Relaxed structures: ZnAl2O4

In ZnAl2O4, one Al atom in 16 was replaced by Ga or Cd. All runs used one cell of 56 atoms, in which the atoms and the lattice relaxed.

ZnAl2O4 (Fd-3m), relaxed in r2SCAN+rVV10:
{"group": "Fd-3m", "origin": 2, "cell": {"a": 8.063}, "sites": [["Al", "16c", 0, 0, 0], ["O", "32e", 0.014, 0.014, 0.236], ["Zn", "8b", 0.125, 0.125, 0.625]]}

Ga substituting for Al in ZnAl2O4 (Fd-3m), 1 in 16, relaxed in r2SCAN:
{"group": "R-3m", "cell": {"a": 11.437, "c": 14.047}, "sites": [["Al", "9e", 0, 0.5, 0], ["Al", "18g", 0, 0.25, 0.5], ["Al", "18h", 0.0835, 0.167, 0.1683], ["Ga", "3a", 0, 0, 0], ["O", "6c", 0, 0, 0.2371], ["O", "18h", 0.0004, 0.5002, 0.7645], ["O", "18h", 0.0756, 0.1512, 0.9081], ["O", "18h", 0.0928, 0.1855, 0.4216], ["O", "36i", 0.0192, 0.26, 0.2459], ["Zn", "6c", 0, 0, 0.3758], ["Zn", "18h", 0.001, 0.5005, 0.3744]]}

Ga substituting for Al in ZnAl2O4 (Fd-3m), 1 in 16, relaxed in PBEsol:
{"group": "R-3m", "cell": {"a": 11.454, "c": 14.066}, "sites": [["Al", "9e", 0, 0.5, 0], ["Al", "18g", 0, 0.25, 0.5], ["Al", "18h", 0.0835, 0.167, 0.1682], ["Ga", "3a", 0, 0, 0], ["O", "6c", 0, 0, 0.2373], ["O", "18h", 0.0004, 0.5002, 0.7642], ["O", "18h", 0.0758, 0.1516, 0.9081], ["O", "18h", 0.0926, 0.1852, 0.4215], ["O", "36i", 0.0189, 0.2598, 0.2459], ["Zn", "6c", 0, 0, 0.3758], ["Zn", "18h", 0.0011, 0.5005, 0.3744]]}

Ga substituting for Al in ZnAl2O4 (Fd-3m), 1 in 16, relaxed in r2SCAN+rVV10:
{"group": "R-3m", "cell": {"a": 11.414, "c": 14.019}, "sites": [["Al", "9e", 0, 0.5, 0], ["Al", "18g", 0, 0.25, 0.5], ["Al", "18h", 0.0835, 0.167, 0.1682], ["Ga", "3a", 0, 0, 0], ["O", "6c", 0, 0, 0.2372], ["O", "18h", 0.0004, 0.5002, 0.7644], ["O", "18h", 0.0757, 0.1514, 0.9081], ["O", "18h", 0.0927, 0.1854, 0.4216], ["O", "36i", 0.0191, 0.2599, 0.2459], ["Zn", "6c", 0, 0, 0.3758], ["Zn", "18h", 0.001, 0.5005, 0.3744]]}

Ga substituting for Al in ZnAl2O4 (Fd-3m), 1 in 16, relaxed in HSE06:
{"group": "R-3m", "cell": {"a": 11.44, "c": 14.051}, "sites": [["Al", "9e", 0, 0.5, 0], ["Al", "18g", 0, 0.25, 0.5], ["Al", "18h", 0.0835, 0.167, 0.1683], ["Ga", "3a", 0, 0, 0], ["O", "6c", 0, 0, 0.237], ["O", "18h", 0.0004, 0.5002, 0.7646], ["O", "18h", 0.0755, 0.1509, 0.908], ["O", "18h", 0.0929, 0.1857, 0.4217], ["O", "36i", 0.0194, 0.2601, 0.2458], ["Zn", "6c", 0, 0, 0.3758], ["Zn", "18h", 0.001, 0.5005, 0.3745]]}

Ga substituting for Al in ZnAl2O4 (Fd-3m), 1 in 16, relaxed in HISS:
{"group": "R-3m", "cell": {"a": 11.384, "c": 13.98}, "sites": [["Al", "9e", 0, 0.5, 0], ["Al", "18g", 0, 0.25, 0.5], ["Al", "18h", 0.0835, 0.167, 0.1682], ["Ga", "3a", 0, 0, 0], ["O", "6c", 0, 0, 0.237], ["O", "18h", 0.0004, 0.5002, 0.7645], ["O", "18h", 0.0754, 0.1509, 0.9083], ["O", "18h", 0.0928, 0.1856, 0.4217], ["O", "36i", 0.0193, 0.26, 0.2458], ["Zn", "6c", 0, 0, 0.3758], ["Zn", "18h", 0.001, 0.5005, 0.3746]]}

Cd substituting for Al in ZnAl2O4 (Fd-3m), 1 in 16, spin-polarized, relaxed in r2SCAN:
{"group": "R-3m", "cell": {"a": 11.455, "c": 14.21}, "sites": [["Al", "9e", 0, 0.5, 0], ["Al", "18g", 0, 0.2502, 0.5], ["Al", "18h", 0.0837, 0.1673, 0.1727], ["Cd", "3a", 0, 0, 0], ["O", "6c", 0, 0, 0.2411], ["O", "18h", 0.002, 0.501, 0.7653], ["O", "18h", 0.0802, 0.1605, 0.8959], ["O", "18h", 0.0928, 0.1856, 0.4225], ["O", "36i", 0.02, 0.2617, 0.2477], ["Zn", "6c", 0, 0, 0.3782], ["Zn", "18h", 0.0015, 0.5008, 0.3735]]}

Cd substituting for Al in ZnAl2O4 (Fd-3m), 1 in 16, spin-polarized, relaxed in PBEsol:
{"group": "R-3m", "cell": {"a": 11.473, "c": 14.217}, "sites": [["Al", "9e", 0, 0.5, 0], ["Al", "18g", 0, 0.2502, 0.5], ["Al", "18h", 0.0836, 0.1673, 0.1724], ["Cd", "3a", 0, 0, 0], ["O", "6c", 0, 0, 0.241], ["O", "18h", 0.0018, 0.5009, 0.765], ["O", "18h", 0.0804, 0.1608, 0.8963], ["O", "18h", 0.0927, 0.1854, 0.4224], ["O", "36i", 0.0197, 0.2615, 0.2477], ["Zn", "6c", 0, 0, 0.3781], ["Zn", "18h", 0.0016, 0.5008, 0.3735]]}

Cd substituting for Al in ZnAl2O4 (Fd-3m), 1 in 16, spin-polarized, relaxed in r2SCAN+rVV10:
{"group": "R-3m", "cell": {"a": 11.431, "c": 14.182}, "sites": [["Al", "9e", 0, 0.5, 0], ["Al", "18g", 0, 0.2503, 0.5], ["Al", "18h", 0.0837, 0.1673, 0.1728], ["Cd", "3a", 0, 0, 0], ["O", "6c", 0, 0, 0.2411], ["O", "18h", 0.0021, 0.501, 0.7652], ["O", "18h", 0.0803, 0.1607, 0.8959], ["O", "18h", 0.0928, 0.1855, 0.4225], ["O", "36i", 0.0198, 0.2616, 0.2478], ["Zn", "6c", 0, 0, 0.3782], ["Zn", "18h", 0.0014, 0.5007, 0.3734]]}
